Tetragonal YbLa2O4I from first principles

This crystal was modelled from YbBi2O4I (P4/mmm) by replacing Bi by La.

We optimised the atoms and lattice with plane-wave r2SCAN in VASP, keeping the symmetry. For comparison we relaxed it with PBEsol (VASP).

Computing times, on virtual CPUs of a shared Intel Xeon server
Method | k-points | One run
r2SCAN (VASP) | 10×10×4 | 4.8 min on 2 CPUs
PBEsol (VASP) | 10×10×4 | 5.5 min on 1 CPU
SCAN (VASP) | 10×10×4 | 6.5 min on 2 CPUs
One run is the wall time to compute the 8-atom cell from scratch, at fixed geometry with those k-points, plus any analysis of its bands, orbitals and charges, which differs between methods.

A machine-learned potential finds that this structure, once disturbed, distorts and gains at least 11 meV per atom. The formation energy's elemental references include the I2 molecule. r2SCAN: The 4f electrons are frozen in the core as in Yb2+, so there are no 4f levels or moments. PBEsol: The 4f electrons are frozen in the core as in Yb2+, so there are no 4f levels or moments. r2SCAN (VASP): With the Yb_2 pseudopotential, volumes can be far from those in all-electron runs with the same functional: YbO's is 5% smaller and YbF2's over 10% smaller, while YbS's is 4% larger. PBEsol (VASP): With the Yb_2 pseudopotential, volumes can be far from those in all-electron runs with the same functional: YbO's is 5% smaller and YbF2's over 10% smaller, while YbS's is 4% larger. The density of states is a broadened average over interpolated bands, and can be 20% or more from the value at the Fermi level itself.

The crystal is tetragonal (P4/mmm). Its primitive cell in POSCAR format:
YbLa2O4I
1.0
4.0999 0 0
0 4.0999 0
0 0 9.4532
O I Yb La
4 1 1 2
Direct
0 0.5 0.1399
0 0.5 0.8601
0.5 0 0.1399
0.5 0 0.8601
0 0 0.5
0 0 0
0.5 0.5 0.2436
0.5 0.5 0.7564

Property | Method and value
Formation energy (eV/atom) | r2SCAN gives −3.114, PBEsol gives −2.920
Volume per atom (Å³) | r2SCAN gives 19.86, PBEsol gives 19.14
Bulk modulus (GPa) | r2SCAN gives 56, PBEsol gives 56
Density of states at E_F (states/eV per atom) | r2SCAN gives 0.63, PBEsol gives 0.62

It has no band gap in r2SCAN, and the states at the Fermi level are mainly O p. In ABINIT, PBEsol gives a density of states at E_F of 2.28 states/eV per atom (while in VASP it gives 0.62 states/eV per atom). All-electron PBEsol in the program FLEUR disagrees on the density of states at E_F, giving 1.65 states/eV per atom. The hybrid HSE06 in the program VASP has no result, as it failed a test of convergence.

At 0 K, PBEsol finds no imaginary vibration at the zone centre, though the machine-learned potential MACE-MPA-0 finds almost no stiffness against one strain.